Relaxed structures: Ti6N2O

The amount of Bi in Ti6N2O was varied, by putting it in place of one Ti atom in cells of 27 and 9 atoms. In each cell the atoms and the lattice relaxed.

Ti6N2O (P-31m), relaxed in r2SCAN+rVV10:
{"group": "P-31m", "cell": {"a": 5.155, "c": 4.758}, "sites": [["N", "2c", "1/3", "2/3", 0], ["O", "1a", 0, 0, 0], ["Ti", "6k", 0, 0.3371, 0.2532]]}

Ti6N2O (P-31m), relaxed in HSE06:
{"group": "P-31m", "cell": {"a": 5.138, "c": 4.74}, "sites": [["N", "2c", "1/3", "2/3", 0], ["O", "1a", 0, 0, 0], ["Ti", "6k", 0, 0.3374, 0.2541]]}

Ti6N2O (P-31m), relaxed in HSE12:
{"group": "P-31m", "cell": {"a": 5.124, "c": 4.735}, "sites": [["N", "2c", "1/3", "2/3", 0], ["O", "1a", 0, 0, 0], ["Ti", "6k", 0, 0.3374, 0.2552]]}

Bi substituting for Ti in Ti6N2O (P-31m), 5.56% Bi, relaxed in r2SCAN:
27
Lattice="2.5902 4.4862 -4.8945 2.5902 -4.4862 -4.8945 -5.1938 0 -4.9018" pbc="T T T"
Bi 1.716 0 -12.925
Ti -1.721 -2.98 -11.092
Ti -1.721 2.98 -11.092
Ti -1.762 0 -11.028
Ti 0.859 -1.539 -10.91
Ti 3.458 0 -10.913
Ti 0.859 1.539 -10.91
N 2.582 -1.498 -9.755
O -0.006 0 -9.752
N 2.582 1.498 -9.755
Ti -0.888 -1.543 -8.604
Ti -0.888 1.543 -8.604
Ti 1.74 0 -8.509
Ti -1.762 0 -6.203
Ti 0.874 -1.51 -6.131
Ti 0.874 1.51 -6.131
N -2.578 -1.52 -5.037
N -2.578 1.52 -5.037
N 2.601 -1.511 -4.924
O -0.017 0 -4.925
N 2.601 1.511 -4.924
Ti 1.724 -2.976 -3.707
Ti -0.886 -1.497 -3.696
Ti 1.751 0 -3.734
Ti -0.886 1.497 -3.696
Ti 1.724 2.976 -3.707
O -0.055 0 -0.168

Bi substituting for Ti in Ti6N2O (P-31m), 5.56% Bi, relaxed in PBEsol:
27
Lattice="2.5821 4.4599 -4.8546 2.5821 -4.4599 -4.8546 -5.1652 0 -4.8552" pbc="T T T"
Bi 1.73 0 -12.818
Ti -1.707 -2.961 -10.985
Ti -1.707 2.961 -10.985
Ti -1.742 0 -10.917
Ti 0.861 -1.52 -10.809
Ti 3.444 0 -10.803
Ti 0.861 1.52 -10.809
N 2.576 -1.488 -9.67
O 0.005 0 -9.666
N 2.576 1.488 -9.67
Ti -0.876 -1.541 -8.548
Ti -0.876 1.541 -8.548
Ti 1.742 0 -8.443
Ti 0.87 -1.505 -6.064
Ti -1.749 0 -6.135
Ti 0.87 1.505 -6.064
N -2.568 -1.502 -4.98
N -2.568 1.502 -4.98
N 2.591 -1.502 -4.889
O -0.011 0 -4.89
N 2.591 1.502 -4.889
Ti 1.732 -2.962 -3.691
Ti -0.881 -1.481 -3.683
Ti 1.748 0 -3.723
Ti -0.881 1.481 -3.683
Ti 1.732 2.962 -3.691
O -0.044 0 -0.158

Bi substituting for Ti in Ti6N2O (P-31m), 5.56% Bi, relaxed in r2SCAN+rVV10:
27
Lattice="2.5837 4.4748 -4.879 2.5837 -4.4748 -4.879 -5.1819 0 -4.8868" pbc="T T T"
Bi 1.714 0 -12.89
Ti -1.718 -2.974 -11.059
Ti -1.718 2.974 -11.059
Ti -1.758 0 -10.998
Ti 0.855 -1.535 -10.88
Ti 3.452 0 -10.883
Ti 0.855 1.535 -10.88
N 2.575 -1.493 -9.726
O -0.007 0 -9.723
N 2.575 1.493 -9.726
Ti -0.886 -1.538 -8.572
Ti -0.886 1.538 -8.572
Ti 1.733 0 -8.483
Ti -1.757 0 -6.186
Ti 0.871 -1.505 -6.117
Ti 0.871 1.505 -6.117
N -2.573 -1.513 -5.016
N -2.573 1.513 -5.016
N 2.594 -1.507 -4.908
O -0.018 0 -4.91
N 2.594 1.507 -4.908
Ti 1.719 -2.969 -3.691
Ti -0.882 -1.493 -3.681
Ti 1.746 0 -3.718
Ti -0.882 1.493 -3.681
Ti 1.719 2.969 -3.691
O -0.053 0 -0.161

Bi substituting for Ti in Ti6N2O (P-31m), 5.56% Bi, relaxed in HSE06:
27
Lattice="2.5736 4.4616 -4.8634 2.5736 -4.4616 -4.8634 -5.165 0 -4.873" pbc="T T T"
Bi 1.695 0 -12.847
Ti -1.712 -2.963 -11.024
Ti -1.754 0 -10.964
Ti -1.712 2.963 -11.024
Ti 3.434 0 -10.852
Ti 0.854 -1.535 -10.844
Ti 0.854 1.535 -10.844
N 2.563 -1.488 -9.694
O -0.006 0 -9.692
N 2.563 1.488 -9.694
Ti -0.887 -1.533 -8.546
Ti 1.727 0 -8.453
Ti -0.887 1.533 -8.546
Ti -1.753 0 -6.169
Ti 0.869 -1.502 -6.097
Ti 0.869 1.502 -6.097
N -2.564 -1.512 -5.007
N -2.564 1.512 -5.007
N 2.584 -1.5 -4.892
O -0.015 0 -4.893
N 2.584 1.5 -4.892
Ti 1.707 -2.956 -3.68
Ti -0.88 -1.489 -3.669
Ti 1.742 0 -3.704
Ti -0.88 1.489 -3.669
Ti 1.707 2.956 -3.68
O -0.059 0 -0.17

Bi substituting for Ti in Ti6N2O (P-31m), 16.7% Bi, relaxed in r2SCAN:
9
Lattice="0.0211 0 -5.5715 2.5859 -4.4774 -0.011 -2.5859 -4.4774 0.011" pbc="T T T"
Ti -0.849 -7.437 -4.497
Ti -0.849 -1.518 -4.497
Bi -0.868 -4.477 -3.449
Ti -1.682 -5.961 -1.226
Ti 0.822 -4.477 -1.233
Ti -1.682 -2.993 -1.226
N 0.033 -6.023 -0.181
O 2.519 -4.477 -0.214
N 0.033 -2.932 -0.181

Bi substituting for Ti in Ti6N2O (P-31m), 16.7% Bi, relaxed in PBEsol:
9
Lattice="0.0173 0 -5.5334 2.5654 -4.4399 -0.0093 -2.5654 -4.4399 0.0093" pbc="T T T"
Ti -0.843 -7.378 -4.48
Ti -0.843 -1.502 -4.48
Bi -0.854 -4.44 -3.434
Ti -1.674 -5.91 -1.22
Ti 0.816 -4.44 -1.221
Ti -1.674 -2.969 -1.22
N 0.023 -5.96 -0.167
O 2.512 -4.44 -0.201
N 0.023 -2.92 -0.167

Bi substituting for Ti in Ti6N2O (P-31m), 16.7% Bi, relaxed in r2SCAN+rVV10:
9
Lattice="0.018 0 -5.5198 2.5785 -4.4642 -0.0096 -2.5785 -4.4642 0.0096" pbc="T T T"
Ti -0.85 -7.417 -4.433
Ti -0.85 -1.511 -4.433
Bi -0.867 -4.464 -3.431
Ti -1.68 -5.949 -1.227
Ti 0.826 -4.464 -1.235
Ti -1.68 -2.98 -1.227
N 0.031 -6.002 -0.177
O 2.515 -4.464 -0.209
N 0.031 -2.926 -0.177

Bi substituting for Ti in Ti6N2O (P-31m), 16.7% Bi, relaxed in HSE06:
9
Lattice="0.0232 0 -5.555 2.5732 -4.457 -0.0121 -2.5732 -4.457 0.0121" pbc="T T T"
Ti -0.843 -7.405 -4.496
Ti -0.843 -1.509 -4.496
Bi -0.864 -4.457 -3.436
Ti -1.673 -5.936 -1.21
Ti 0.817 -4.457 -1.218
Ti -1.673 -2.978 -1.21
N 0.032 -5.992 -0.183
O 2.513 -4.457 -0.22
N 0.032 -2.922 -0.183

Bi substituting for Ti in Ti6N2O (P-31m), 16.7% Bi, relaxed in HSE12:
9
Lattice="0.0238 0 -5.5377 2.568 -4.4478 -0.0123 -2.568 -4.4478 0.0123" pbc="T T T"
Ti -0.842 -7.391 -4.474
Ti -0.842 -1.504 -4.474
Bi -0.863 -4.448 -3.427
Ti -1.671 -5.926 -1.207
Ti 0.818 -4.448 -1.217
Ti -1.671 -2.969 -1.207
N 0.032 -5.98 -0.185
O 2.509 -4.448 -0.223
N 0.032 -2.916 -0.185
